Magnetic moments of ErFe2RhGe2 (Cmmm)

The starting structure is that of LaRh3Si2 (Imma), with La replaced by Er, the Rh on one of its sites replaced by Fe, and Si replaced by Ge.

Method
VASP relaxed the atoms and the lattice in PBE, with PBE PAW potentials (Fe_pv, Ge_d, Rh_pv, Er_3), a 520 eV cutoff, Gaussian smearing of 0.1 eV and 6×6×6 k-points along the computed cell's own vectors. The spins are collinear and spin–orbit coupling is left out, so no moment has an orbital part. An atom's moment is the part within a sphere round it, so the atoms' moments needn't add up to the cell's. In a test, such moments on V to Ni lay typically 0.2 to 0.4 μB from measured ordered moments. In a test, a search of spin orders like the one below ended with antiparallel spins for three in four known antiferromagnets, and with parallel ones for seven in eight ferromagnets.

Computing times, on virtual CPUs of a shared Intel Xeon server
Method | k-points | Work | Runs | Total CPU time
PBE (VASP) | 6×6×6 | 1 cell of 12 atoms, relaxed | 6 | 6.8 h
A total includes any relaxation, mostly from another method's geometry, and further runs for band edges, spin states, other properties or references, whose cells and meshes can differ.

The 4f electrons of Er are frozen in the core, as in Er³⁺, so no computed moment includes theirs. By Hund's rules the free ion has 9 μB, from spin and orbit together, and a crystal's field can lower that. The PBE formation energy is against the pure elements, each relaxed by the same method, and has no fitted corrections. In a test on known compounds, such values lay typically 0.05 eV per atom from measured enthalpies, and over 0.18 in one case of ten. It doesn't show whether the crystal is stable against other compounds.

Structure
The crystal is orthorhombic, Cmmm (No. 65), with a = 5.142 Å, b = 9.557 Å, c = 3.802 Å. These and the sites are of the conventional cell, and the computed one has 12 atoms.

Element | Site | Position | Spin moment in PBE, without the 4f electrons of Er (μB)
Fe | 4f | 1/4, 1/4, 1/2 | 1.38
Ge | 4i | 0, 0.3250, 0 | −0.05
Rh | 2c | 0, 1/2, 1/2 | 0.01
Er | 2a | 0, 0, 0 | −0.20

Results
Net spin moment of the 12-atom cell, without the 4f electrons of Er: PBE gives 4.73 μB
Formation energy: PBE gives −0.473 eV/atom
Volume: PBE gives 15.57 Å³ per atom

In PBE the state given has parallel spins, and no gap or one of under 0.1 eV. Its spins started with sizes of 3 μB on Fe. The crystal was first relaxed from a start with parallel spins, and two other patterns of signs were then tried at that geometry. The first state is the one given. The nearest other had antiparallel spins that cancel, and lay 10 meV per atom of Fe above it. So small a difference leaves the true order open. The relaxation kept the symmetry of the atoms and their starting spins. Any distortions of under 0.02 Å were then averaged out. The crystal started in the space group Imma and ended in Cmmm.